Crystal record: PrNi3Ga2 (P-62m)

The starting structure is Materials Project mp-1220050.

Method
VASP relaxed the atoms and the lattice in PBE, with PBE PAW potentials (Ni_pv, Ga_d, Pr_3), a 520 eV cutoff, Gaussian smearing of 0.1 eV and 4×4×7 k-points along the computed cell's own vectors. The spins are collinear and spin–orbit coupling is left out, so no moment has an orbital part. An atom's moment is the part within a sphere round it, so the atoms' moments needn't add up to the cell's.

Computing times, on virtual CPUs of a shared Intel Xeon server
Method | k-points | Work | Runs | Total CPU time
PBE (VASP) | 4×4×7 | 1 cell of 18 atoms, relaxed | 4 | 4 h
A total includes any relaxation, mostly from another method's geometry, and further runs for band edges, spin states, other properties or references, whose cells and meshes can differ.

The 4f electrons of Pr are frozen in the core, as in Pr³⁺, so no computed moment includes theirs. By Hund's rules the free ion has 3.2 μB, from spin and orbit together, and a crystal's field can lower that. The PBE formation energy is against the pure elements, each relaxed by the same method, and has no fitted corrections. In a test on known compounds, such values lay typically 0.05 eV per atom from measured enthalpies, and over 0.18 in one case of ten. It doesn't show whether the crystal is stable against other compounds.

Structure
The crystal is hexagonal (P-62m). Its 18-atom cell in fractional coordinates:
a, b, c = 8.924, 8.924, 4.127 Å; α, β, γ = 90°, 90°, 120°
Ni 0.1688 0.3734 0
Ni 0.6266 0.7954 0
Ni 0.2046 0.8312 0
Ni 0.7954 0.6266 0
Ni 0.8312 0.2046 0
Ni 0.3734 0.1688 0
Ni 0.7118 0 0.5
Ni 0 0.7118 0.5
Ni 0.2882 0.2882 0.5
Ga 0.2736 0 0.5
Ga 0 0.2736 0.5
Ga 0.7264 0.7264 0.5
Ga 0.5268 0 0
Ga 0 0.5268 0
Ga 0.4732 0.4732 0
Pr 0.3333 0.6667 0.5
Pr 0.6667 0.3333 0.5
Pr 0 0 0

Spin moments in μB, without the 4f electrons of Pr, in the same order of atoms:
PBE: 0.00 0.00 0.00 0.00 0.00 0.00 0.00 0.00 0.00 0.00 0.00 0.00 0.00 0.00 0.00 0.00 0.00 0.00

Results
Property | Method and value
Net spin moment of the 18-atom cell, without the 4f electrons of Pr | PBE gives 0.00 μB
Formation energy | PBE gives −0.507 eV/atom
Volume | PBE gives 15.81 Å³ per atom

In PBE the state given has no atom with a moment of 0.1 μB or more, and no gap or one of under 0.1 eV. Its spins started with sizes of 1.5 μB on Ni. The crystal was first relaxed from a start with parallel spins, and two other patterns of signs were then tried at that geometry. Both ended with much the same moments as the first. An order that wasn't tried may lie lower. The relaxation kept the symmetry of the atoms and their starting spins. Any distortions of under 0.02 Å were then averaged out.